Crystal record: PdV2O6 (R3)

The starting structure is that of PbNb2O6 (R3), with Nb replaced by V, and Pb replaced by Pd.

VASP relaxed the atoms and the lattice in PBE+U, with PBE PAW potentials (O, V_pv, Pd), a 520 eV cutoff, Gaussian smearing of 0.05 eV, U = 3.25 eV on V d and 3×3×3 k-points along the computed cell's own vectors. r2SCAN was run once at that geometry, with no U, from the same starting spins. The spins are collinear and spin–orbit coupling is left out, so no moment has an orbital part. An atom's moment is the part within a sphere round it, so the atoms' moments needn't add up to the cell's. In a test, a search of spin orders like the one below ended with antiparallel spins for three in four known antiferromagnets, and with parallel ones for seven in eight ferromagnets.

Computing times, on virtual CPUs of a shared Intel Xeon server
Method | k-points | Work | Runs | Total CPU time
PBE+U (VASP) | 3×3×3 | 1 cell of 27 atoms, relaxed | 7 | 2.2 h
r2SCAN (VASP) | 3×3×3 | 1 cell of 27 atoms, fixed geometry | 1 | 2.1 h
A total includes any relaxation, mostly from another method's geometry, and further runs for band edges, spin states, other properties or references, whose cells and meshes can differ.

A machine-learned potential finds that the relaxed structure, once disturbed, distorts and gains about 115 meV per atom or more. The PBE+U formation energy is against the pure elements, each relaxed by the same method but with no U on V. It includes the fitted corrections of Wang et al. (2021) that the Materials Project uses: −0.687 eV for each O and −1.700 eV for each V. In a test on known compounds, such values lay typically 0.05 eV per atom from measured enthalpies, and over 0.18 in one case of ten. It doesn't show whether the crystal is stable against other compounds.

The crystal is trigonal (R3). Its 27-atom cell in JSON:
{"lattice_angstrom": [[5.0187, 2.8976, 3.9533], [-5.0187, 2.8976, 3.9533], [0.0, -5.7951, 3.9533]], "species": ["O", "O", "O", "O", "O", "O", "O", "O", "O", "O", "O", "O", "O", "O", "O", "O", "O", "O", "V", "V", "V", "V", "V", "V", "Pd", "Pd", "Pd"], "fractional": [[0.6134, 0.0491, 0.3334], [0.3334, 0.6134, 0.0491], [0.0491, 0.3334, 0.6134], [0.0463, 0.6152, 0.3115], [0.3115, 0.0463, 0.6152], [0.6152, 0.3115, 0.0463], [0.2355, 0.2367, 0.954], [0.954, 0.2355, 0.2367], [0.2367, 0.954, 0.2355], [0.9499, 0.9524, 0.4917], [0.4917, 0.9499, 0.9524], [0.9524, 0.4917, 0.9499], [0.4143, 0.4119, 0.728], [0.728, 0.4143, 0.4119], [0.4119, 0.728, 0.4143], [0.7033, 0.7025, 0.1617], [0.1617, 0.7033, 0.7025], [0.7025, 0.1617, 0.7033], [0.4582, 0.793, 0.1496], [0.1496, 0.4582, 0.793], [0.793, 0.1496, 0.4582], [0.8637, 0.5085, 0.1953], [0.1953, 0.8637, 0.5085], [0.5085, 0.1953, 0.8637], [0.0237, 0.0237, 0.0237], [0.593, 0.593, 0.593], [0.2645, 0.2645, 0.2645]]}

Spin moments in μB, in the same order of atoms:
PBE+U: 0.03 0.03 0.03 0.03 0.03 0.03 0.28 0.28 0.28 0.01 0.01 0.01 −0.08 −0.08 −0.08 0.00 0.00 0.00 −0.03 −0.03 −0.03 −0.03 −0.03 −0.03 1.03 −0.95 1.14
r2SCAN: 0.03 0.03 0.03 0.02 0.02 0.02 0.29 0.29 0.29 0.00 0.00 0.00 −0.08 −0.08 −0.08 0.00 0.00 0.00 −0.04 −0.04 −0.04 −0.03 −0.03 −0.03 1.18 −1.15 1.26

Property | Method and value
Net spin moment of the 27-atom cell | PBE+U gives 2.00 μB, r2SCAN gives 2.00 μB
Formation energy | PBE+U gives −1.736 eV/atom
Volume | PBE+U gives 12.78 Å³ per atom

In PBE+U the state given has antiparallel spins that don't cancel, and a gap at the computed k-points. Its spins started with sizes of 3 μB on V. The crystal was first relaxed from a start with parallel spins, and two other patterns of signs were then tried at that geometry. The first state is the one given. The nearest other had parallel spins, with a net moment of 0.85 μB for this cell, and lay 116 meV per atom of V above it. An order that wasn't tried may lie lower. The relaxation kept the symmetry of the atoms and their starting spins. Any distortions of under 0.02 Å were then averaged out.